Relaxed structures: Nb8V

In Nb8V, every V atom was replaced by Cr, Mn or Hf. Each began in the structure of Nb8V, and the atoms and the lattice relaxed within its symmetry.

Nb8V (I4/mmm), relaxed in SCAN+rVV10 (VASP):
{"group": "I4/mmm", "cell": {"a": 9.774, "c": 3.256}, "sites": [["Nb", "8h", 0.1617, 0.1617, 0.5], ["Nb", "8i", 0, 0.3303, 0], ["V", "2a", 0, 0, 0]]}

Nb8V (I4/mmm), relaxed in LDA (SIESTA):
{"group": "I4/mmm", "cell": {"a": 9.675, "c": 3.222}, "sites": [["Nb", "8h", 0.1622, 0.1622, 0.5], ["Nb", "8i", 0, 0.3305, 0], ["V", "2a", 0, 0, 0]]}

Nb8Hf (I4/mmm), relaxed in PBEsol (our DFT code):
{"group": "I4/mmm", "cell": {"a": 9.895, "c": 3.292}, "sites": [["Hf", "2a", 0, 0, 0], ["Nb", "8h", 0.1727, 0.1727, 0.5], ["Nb", "8i", 0, 0.3351, 0]]}

Nb8Hf (I4/mmm), relaxed in SCAN+rVV10 (VASP):
{"group": "I4/mmm", "cell": {"a": 9.933, "c": 3.306}, "sites": [["Hf", "2a", 0, 0, 0], ["Nb", "8h", 0.1727, 0.1727, 0.5], ["Nb", "8i", 0, 0.335, 0]]}

Nb8Hf (I4/mmm), relaxed in HSE06 (our DFT code):
{"group": "I4/mmm", "cell": {"a": 9.994, "c": 3.311}, "sites": [["Hf", "2a", 0, 0, 0], ["Nb", "8h", 0.1753, 0.1753, 0.5], ["Nb", "8i", 0, 0.3375, 0]]}

Nb8Hf (I4/mmm), relaxed in LDA (SIESTA):
{"group": "I4/mmm", "cell": {"a": 9.82, "c": 3.272}, "sites": [["Hf", "2a", 0, 0, 0], ["Nb", "8h", 0.1718, 0.1718, 0.5], ["Nb", "8i", 0, 0.3343, 0]]}

Nb8Hf (I4/mmm), held on the lattice of Nb8V, relaxed in r2SCAN (our DFT code):
{"group": "I4/mmm", "cell": {"a": 9.821, "c": 3.27}, "sites": [["Hf", "2a", 0, 0, 0], ["Nb", "8h", 0.1724, 0.1724, 0.5], ["Nb", "8i", 0, 0.3347, 0]]}

Nb8Hf (I4/mmm), held on the lattice of Nb8V, relaxed in PBEsol (our DFT code):
{"group": "I4/mmm", "cell": {"a": 9.731, "c": 3.238}, "sites": [["Hf", "2a", 0, 0, 0], ["Nb", "8h", 0.1719, 0.1719, 0.5], ["Nb", "8i", 0, 0.3344, 0]]}

Nb8Hf (I4/mmm), held on the lattice of Nb8V, relaxed in HSE06 (our DFT code):
{"group": "I4/mmm", "cell": {"a": 9.791, "c": 3.254}, "sites": [["Hf", "2a", 0, 0, 0], ["Nb", "8h", 0.1739, 0.1739, 0.5], ["Nb", "8i", 0, 0.3361, 0]]}
